TiNbCAs (P63mc)

The starting structure is a calculated one from the Open Quantum Materials Database.

We optimised the atoms and lattice with plane-wave r2SCAN in our DFT code, keeping the symmetry. For comparison we relaxed it with PBEsol (our DFT code) and the machine-learned potential PET-OMAD-S.

Computing times, on virtual CPUs of a shared AMD EPYC server
Method | k-points | One run
r2SCAN (our DFT code) | 14×14×3 | 47 s on 1 CPU
PBEsol (our DFT code) | 14×14×3 | 19 s on 1 CPU
SCAN (VASP) | 14×14×3 | not given
HSE06 (our DFT code) | 11×11×3 | 44 s on 6 CPUs
HISS (our DFT code) | 11×11×3 | 42 s on 6 CPUs
PET-OMAD-S | n/a | under 1 s on 1 CPU
PBEsol+DMFT (w2dynamics) | 16×16×4 | not given
One run is the wall time to compute the 8-atom cell from scratch, at fixed geometry with those k-points, plus any analysis of its bands, orbitals and charges, which differs between methods. DMFT's k-points and times are for primitive cells, which can have fewer atoms, and one run covers its bands and all the iterations of its loop.

The formation energy's elemental references include diamond-cubic C. The resistivity is only the part that phonons cause in a perfect, ordered crystal, by the Boltzmann equation with harmonic phonons and no thermal expansion. In tests, half of 74 compounds measured 1.1 to 2 times r2SCAN's value, or 1.2 to 2.1 times PBEsol's, in part from their defects. A quarter measured more, carbides often several times as much, and a few about a third less than was computed. The mean over directions is the inverse of the mean conductivity, and is near a polycrystal's value.

The crystal is hexagonal (P63mc). Its primitive cell in fractional coordinates:
a, b, c = 3.277, 3.277, 11.848 Å; α, β, γ = 90°, 90°, 120°
C 0 0 0.409
C 0 0 0.909
Ti 0.3333 0.6667 0.0005
Ti 0.6667 0.3333 0.5005
As 0.3333 0.6667 0.6529
As 0.6667 0.3333 0.1529
Nb 0.3333 0.6667 0.3085
Nb 0.6667 0.3333 0.8085

Formation energy (eV/atom): r2SCAN gives −0.956, PBEsol gives −0.905, PET-OMAD-S gives −0.896
Volume per atom (Å³): r2SCAN gives 13.77, PBEsol gives 13.44, PET-OMAD-S gives 13.46
Resistivity from phonons at 300 K (mean over directions), in μΩ cm: r2SCAN gives 26.8, PBEsol gives 23.1
Bulk modulus (GPa): PBEsol gives 205, PET-OMAD-S gives 188

It has no band gap in r2SCAN, and the states at the Fermi level are mainly Nb d and Ti d. It has none in HSE06 or HISS either. Dynamical mean-field theory (PBEsol+DMFT in w2dynamics; U = 3 eV and J = 0.48 eV on Nb d; U = 3.7 eV and J = 0.57 eV on Ti d; a static U of 2 eV on As p) describes the paramagnet at 600 K. Such results depend on U and J, and some true Mott insulators stay metals. The paramagnet is a Fermi liquid. It has a mass enhancement of 1.1 and no large unscreened d moment.

At 0 K, r2SCAN finds no imaginary vibration in a supercell of 400 atoms.